Computed properties of Al5InP2As3Sb (Pmm2)

Al5InP2As3Sb was derived from In6P2As3Sb (Pmm2; itself made from In2PAs by substitution) by replacing 83.3% of the In by Al in an ordered pattern.

Structure relaxed by r2SCAN in the program VASP. Also run on that structure: the hybrid HSE06 (VASP). Relaxed separately: PBEsol (VASP).

Computing times, on virtual CPUs of a shared Intel Xeon server
Method | k-points | One run
r2SCAN (VASP) | 6×2×5 | 4.3 min on 1 CPU
PBEsol (VASP) | 6×2×5 | 1.7 min on 1 CPU
CAM-B3LYP (VASP) | 4×1×3 | 7 min on 2 CPUs
HSE06 (VASP) | 4×1×3 | 4 min on 2 CPUs
One run is the wall time to compute the 12-atom cell from scratch, at fixed geometry with those k-points, plus any analysis of its bands, orbitals and charges, which differs between methods.

Spin-orbit coupling is left out of the properties listed below, though the crystal holds Sb. The formation energy's elemental references include orthorhombic P.

data_Al5InP2As3Sb
_symmetry_space_group_name_H-M 'Pmm2'
_symmetry_Int_Tables_number 25
_cell_length_a 4.067
_cell_length_b 12.239
_cell_length_c 5.752
_cell_angle_alpha 90
_cell_angle_beta 90
_cell_angle_gamma 90
loop_
_atom_site_label
_atom_site_fract_x
_atom_site_fract_y
_atom_site_fract_z
P1 0 0.1702 0.508
As1 0.5 0 0.9636
As2 0.5 0.3254 0.0062
Al1 0.5 0.1694 0.7334
In1 0 0 0.2486
Al2 0 0.3201 0.2497
Al3 0.5 0.5 0.7888
Sb1 0 0.5 0.5045

At 0 K, PBEsol finds no imaginary vibration at the zone centre. Its r2SCAN energy of mixing from In6P2As3Sb and Al6P2As3Sb in the Pmm2 structure is +11 meV/atom.

Property | r2SCAN | HSE06 | PBEsol
Band gap (eV) | 1.15 | 1.47 | 0.76
Formation energy (eV/atom) | −0.530 | n/a | −0.354
Volume per atom (Å³) | 23.86 | n/a | 23.80
Bulk modulus (GPa) | 73 | n/a | 70

In r2SCAN the gap is nearly direct; the valence edge is mainly Sb p and As p; the conduction edge is mainly As s, Al p and In p. CAM-B3LYP typically makes a semiconductor's gap 2.5 eV too wide. The hybrid CAM-B3LYP in the program VASP disagrees on the band gap, giving 4.13 eV.